Relaxed structures: MgScInS4

In MgScInS4, every In atom was replaced by Al or Ga. Each began in the structure of MgScInS4, and the atoms and the lattice relaxed within its symmetry.

MgScInS4 (Imma), relaxed in PBEsol (our DFT code):
{"group": "Imma", "cell": {"a": 7.49, "b": 7.511, "c": 10.675}, "sites": [["In", "4e", 0, 0.25, 0.6332], ["Mg", "4c", 0.25, 0.25, 0.25], ["S", "8h", 0, 0.0203, 0.2385], ["S", "8i", 0.234, 0.25, 0.0064], ["Sc", "4a", 0, 0, 0]]}

MgScInS4 (Imma), relaxed in mBEEF (VASP):
{"group": "Imma", "cell": {"a": 7.542, "b": 7.582, "c": 10.747}, "sites": [["In", "4e", 0, 0.25, 0.6338], ["Mg", "4c", 0.25, 0.25, 0.25], ["S", "8h", 0, 0.0205, 0.2398], ["S", "8i", 0.2357, 0.25, 0.0066], ["Sc", "4a", 0, 0, 0]]}

MgScAlS4 (Imma), relaxed in PBEsol (our DFT code):
{"group": "Imma", "cell": {"a": 7.283, "b": 7.306, "c": 10.354}, "sites": [["Al", "4e", 0, 0.25, 0.6322], ["Mg", "4c", 0.25, 0.25, 0.25], ["S", "8h", 0, 0.0066, 0.2455], ["S", "8i", 0.2465, 0.25, 0.0001], ["Sc", "4a", 0, 0, 0]]}

MgScGaS4 (Imma), relaxed in PBEsol (our DFT code):
{"group": "Imma", "cell": {"a": 7.303, "b": 7.315, "c": 10.382}, "sites": [["Ga", "4e", 0, 0.25, 0.6326], ["Mg", "4c", 0.25, 0.25, 0.25], ["S", "8h", 0, 0.0084, 0.2448], ["S", "8i", 0.2449, 0.25, 0.001], ["Sc", "4a", 0, 0, 0]]}

MgScGaS4 (Imma), held on the lattice of MgScInS4, relaxed in r2SCAN (our DFT code):
{"group": "Imma", "cell": {"a": 7.534, "b": 7.568, "c": 10.73}, "sites": [["Ga", "4e", 0, 0.25, 0.6339], ["Mg", "4c", 0.25, 0.25, 0.25], ["S", "8h", 0, 0.007, 0.2441], ["S", "8i", 0.244, 0.25, 0.0001], ["Sc", "4a", 0, 0, 0]]}

MgScGaS4 (Imma), held on the lattice of MgScInS4, relaxed in PBEsol (our DFT code):
{"group": "Imma", "cell": {"a": 7.49, "b": 7.511, "c": 10.675}, "sites": [["Ga", "4e", 0, 0.25, 0.6339], ["Mg", "4c", 0.25, 0.25, 0.25], ["S", "8h", 0, 0.0075, 0.2431], ["S", "8i", 0.243, 0.25, 0.9999], ["Sc", "4a", 0, 0, 0]]}
